Computed properties of V7Zn (I4/mmm)

V7Zn was modelled from V7Ir (I4/mmm) by replacing Ir by Zn.

r2SCAN: meta-GGA DFT, gave the structure
HSE06: hybrid DFT, relaxed for itself
PBEsol: plane-wave DFT, relaxed for itself
PET-OMat-S: machine-learned potential, relaxed for itself

Computing times, on virtual CPUs of a shared AMD EPYC server
Method | k-points | One run
r2SCAN | 10×10×10 | 88 s on 1 CPU
PBEsol | 10×10×10 | 45 s on 1 CPU
r2SCAN+SOC | 10×10×10 | 72 s on 2 CPUs
HSE06 | 8×8×8 | 41 s on 8 CPUs
PET-OMat-S | n/a | under 1 s on 1 CPU
PBEsol+DMFT (w2dynamics) | 10×10×10 | not given
One run is the wall time to compute the 8-atom cell from scratch, at fixed geometry with those k-points, plus any analysis of its bands, orbitals and charges, which differs between methods. DMFT's k-points and times are for primitive cells, which can have fewer atoms, and one run covers its bands and all the iterations of its loop.

HSE06 tends to make a metal's bands too wide and its moments too large, so a GGA is often nearer to measurement. The density of states is a broadened average over interpolated bands, and can be 20% or more from the value at the Fermi level itself.

data_V7Zn
_symmetry_space_group_name_H-M 'I4/mmm'
_symmetry_Int_Tables_number 139
_cell_length_a 4.217
_cell_length_b 4.217
_cell_length_c 11.994
_cell_angle_alpha 90
_cell_angle_beta 90
_cell_angle_gamma 90
loop_
_atom_site_label
_atom_site_fract_x
_atom_site_fract_y
_atom_site_fract_z
V1 0 0 0
V2 0 0 0.2444
V3 0 0.5 0.1299
Zn1 0 0 0.5

Property | r2SCAN | HSE06 | PBEsol | PET-OMat-S
Formation energy (eV/atom) | 0.019 | 0.024 | 0.029 | 0.034
Volume per atom (Å³) | 13.33 | 13.20 | 13.04 | 13.59
Bulk modulus (GPa) | 182 | n/a | 186 | 160
Density of states at E_F (states/eV per atom) | 1.32 | 0.86 | 1.39 | n/a
Shear modulus (GPa) | 38 | n/a | 42 | 26
Debye temperature from elasticity (K) | 344 | n/a | 356 | 282
Highest phonon at Γ (cm⁻¹) | n/a | 299 | 287 | 269

It has no band gap in r2SCAN, and the states at the Fermi level are mainly V d. It has none in HSE06 either. Dynamical mean-field theory (PBEsol+DMFT in w2dynamics; U = 4.9 eV and J = 0.64 eV on V d) describes the paramagnet at 600 K. Such results depend on U and J. The paramagnet is a Fermi liquid. It has a mass enhancement of 1.4 and no large unscreened d moment.

At 0 K, PBEsol finds no imaginary vibration at the zone centre.